Relaxed structures: InGa4Sb5

In InGa4Sb5, every Sb atom was replaced by N, P or Bi. Each began in the structure of InGa4Sb5, and the atoms and the lattice relaxed within its symmetry.

InGa4Sb5 (I-4m2), relaxed in r2SCAN+SOC (our DFT code):
{"group": "I-4m2", "cell": {"a": 4.394, "c": 31.146}, "sites": [["Ga", "4e", 0, 0, 0.104], ["Ga", "4e", 0, 0, 0.2987], ["In", "2b", 0, 0, 0.5], ["Sb", "2d", 0, 0.5, 0.75], ["Sb", "4f", 0, 0.5, 0.1527], ["Sb", "4f", 0, 0.5, 0.5556]]}

InGa4Sb5 (I-4m2), relaxed in HISS (our DFT code):
{"group": "I-4m2", "cell": {"a": 4.365, "c": 30.945}, "sites": [["Ga", "4e", 0, 0, 0.1038], ["Ga", "4e", 0, 0, 0.2987], ["In", "2b", 0, 0, 0.5], ["Sb", "2d", 0, 0.5, 0.75], ["Sb", "4f", 0, 0.5, 0.1526], ["Sb", "4f", 0, 0.5, 0.5554]]}

InGa4Sb5 (I-4m2), relaxed in HSE06 (our DFT code):
{"group": "I-4m2", "cell": {"a": 4.396, "c": 31.154}, "sites": [["Ga", "4e", 0, 0, 0.1038], ["Ga", "4e", 0, 0, 0.2987], ["In", "2b", 0, 0, 0.5], ["Sb", "2d", 0, 0.5, 0.75], ["Sb", "4f", 0, 0.5, 0.1526], ["Sb", "4f", 0, 0.5, 0.5554]]}

InGa4Sb5 (I-4m2), relaxed in optB88-vdW (CP2K):
{"group": "I-4m2", "cell": {"a": 4.474, "c": 31.689}, "sites": [["Ga", "4e", 0, 0, 0.1041], ["Ga", "4e", 0, 0, 0.2984], ["In", "2b", 0, 0, 0.5], ["Sb", "2d", 0, 0.5, 0.75], ["Sb", "4f", 0, 0.5, 0.1529], ["Sb", "4f", 0, 0.5, 0.5556]]}

InGa4N5 (I-4m2), relaxed in r2SCAN (our DFT code):
{"group": "I-4m2", "cell": {"a": 3.242, "c": 23.102}, "sites": [["Ga", "4e", 0, 0, 0.107], ["Ga", "4e", 0, 0, 0.2976], ["In", "2b", 0, 0, 0.5], ["N", "2d", 0, 0.5, 0.75], ["N", "4f", 0, 0.5, 0.1547], ["N", "4f", 0, 0.5, 0.5598]]}

InGa4N5 (I-4m2), relaxed in r2SCAN+SOC (our DFT code):
{"group": "I-4m2", "cell": {"a": 3.242, "c": 23.1}, "sites": [["Ga", "4e", 0, 0, 0.107], ["Ga", "4e", 0, 0, 0.2976], ["In", "2b", 0, 0, 0.5], ["N", "2d", 0, 0.5, 0.75], ["N", "4f", 0, 0.5, 0.1547], ["N", "4f", 0, 0.5, 0.5598]]}

InGa4N5 (I-4m2), relaxed in HSE06 (our DFT code):
{"group": "I-4m2", "cell": {"a": 3.241, "c": 23.066}, "sites": [["Ga", "4e", 0, 0, 0.1068], ["Ga", "4e", 0, 0, 0.2977], ["In", "2b", 0, 0, 0.5], ["N", "2d", 0, 0.5, 0.75], ["N", "4f", 0, 0.5, 0.1546], ["N", "4f", 0, 0.5, 0.5594]]}

InGa4P5 (I-4m2), relaxed in r2SCAN+SOC (our DFT code):
{"group": "I-4m2", "cell": {"a": 3.912, "c": 27.802}, "sites": [["Ga", "4e", 0, 0, 0.1048], ["Ga", "4e", 0, 0, 0.2984], ["In", "2b", 0, 0, 0.5], ["P", "2d", 0, 0.5, 0.75], ["P", "4f", 0, 0.5, 0.1533], ["P", "4f", 0, 0.5, 0.557]]}

InGa4Bi5 (I-4m2), relaxed in PBEsol (our DFT code):
{"group": "I-4m2", "cell": {"a": 4.533, "c": 32.072}, "sites": [["Bi", "2d", 0, 0.5, 0.75], ["Bi", "4f", 0, 0.5, 0.1527], ["Bi", "4f", 0, 0.5, 0.5554], ["Ga", "4e", 0, 0, 0.1039], ["Ga", "4e", 0, 0, 0.2987], ["In", "2b", 0, 0, 0.5]]}

InGa4Bi5 (I-4m2), relaxed in r2SCAN+SOC (our DFT code):
{"group": "I-4m2", "cell": {"a": 4.568, "c": 32.372}, "sites": [["Bi", "2d", 0, 0.5, 0.75], ["Bi", "4f", 0, 0.5, 0.1527], ["Bi", "4f", 0, 0.5, 0.5555], ["Ga", "4e", 0, 0, 0.1039], ["Ga", "4e", 0, 0, 0.2987], ["In", "2b", 0, 0, 0.5]]}

InGa4Bi5 (I-4m2), relaxed in HISS (our DFT code):
{"group": "I-4m2", "cell": {"a": 4.515, "c": 31.894}, "sites": [["Bi", "2d", 0, 0.5, 0.75], ["Bi", "4f", 0, 0.5, 0.1525], ["Bi", "4f", 0, 0.5, 0.5552], ["Ga", "4e", 0, 0, 0.1037], ["Ga", "4e", 0, 0, 0.2988], ["In", "2b", 0, 0, 0.5]]}

InGa4Bi5 (I-4m2), relaxed in HSE06 (our DFT code):
{"group": "I-4m2", "cell": {"a": 4.552, "c": 32.134}, "sites": [["Bi", "2d", 0, 0.5, 0.75], ["Bi", "4f", 0, 0.5, 0.1525], ["Bi", "4f", 0, 0.5, 0.5552], ["Ga", "4e", 0, 0, 0.1037], ["Ga", "4e", 0, 0, 0.2988], ["In", "2b", 0, 0, 0.5]]}

InGa4Bi5 (I-4m2), relaxed in optB88-vdW (CP2K):
{"group": "I-4m2", "cell": {"a": 4.645, "c": 32.86}, "sites": [["Bi", "2d", 0, 0.5, 0.75], ["Bi", "4f", 0, 0.5, 0.1527], ["Bi", "4f", 0, 0.5, 0.5554], ["Ga", "4e", 0, 0, 0.1039], ["Ga", "4e", 0, 0, 0.2987], ["In", "2b", 0, 0, 0.5]]}

InGa4Bi5 (I-4m2), held on the lattice of InGa4Sb5, relaxed in r2SCAN (our DFT code):
{"group": "I-4m2", "cell": {"a": 4.397, "c": 31.097}, "sites": [["Bi", "2d", 0, 0.5, 0.75], ["Bi", "4f", 0, 0.5, 0.1527], ["Bi", "4f", 0, 0.5, 0.5557], ["Ga", "4e", 0, 0, 0.104], ["Ga", "4e", 0, 0, 0.2986], ["In", "2b", 0, 0, 0.5]]}

InGa4Bi5 (I-4m2), held on the lattice of InGa4Sb5, relaxed in PBEsol (our DFT code):
{"group": "I-4m2", "cell": {"a": 4.384, "c": 30.929}, "sites": [["Bi", "2d", 0, 0.5, 0.75], ["Bi", "4f", 0, 0.5, 0.1528], ["Bi", "4f", 0, 0.5, 0.5557], ["Ga", "4e", 0, 0, 0.104], ["Ga", "4e", 0, 0, 0.2986], ["In", "2b", 0, 0, 0.5]]}

InGa4Bi5 (I-4m2), held on the lattice of InGa4Sb5, relaxed in r2SCAN+SOC (our DFT code):
{"group": "I-4m2", "cell": {"a": 4.397, "c": 31.108}, "sites": [["Bi", "2d", 0, 0.5, 0.75], ["Bi", "4f", 0, 0.5, 0.1528], ["Bi", "4f", 0, 0.5, 0.5558], ["Ga", "4e", 0, 0, 0.1041], ["Ga", "4e", 0, 0, 0.2986], ["In", "2b", 0, 0, 0.5]]}

InGa4Bi5 (I-4m2), held on the lattice of InGa4Sb5, relaxed in HSE06 (our DFT code):
{"group": "I-4m2", "cell": {"a": 4.399, "c": 31.116}, "sites": [["Bi", "2d", 0, 0.5, 0.75], ["Bi", "4f", 0, 0.5, 0.1526], ["Bi", "4f", 0, 0.5, 0.5555], ["Ga", "4e", 0, 0, 0.1039], ["Ga", "4e", 0, 0, 0.2987], ["In", "2b", 0, 0, 0.5]]}
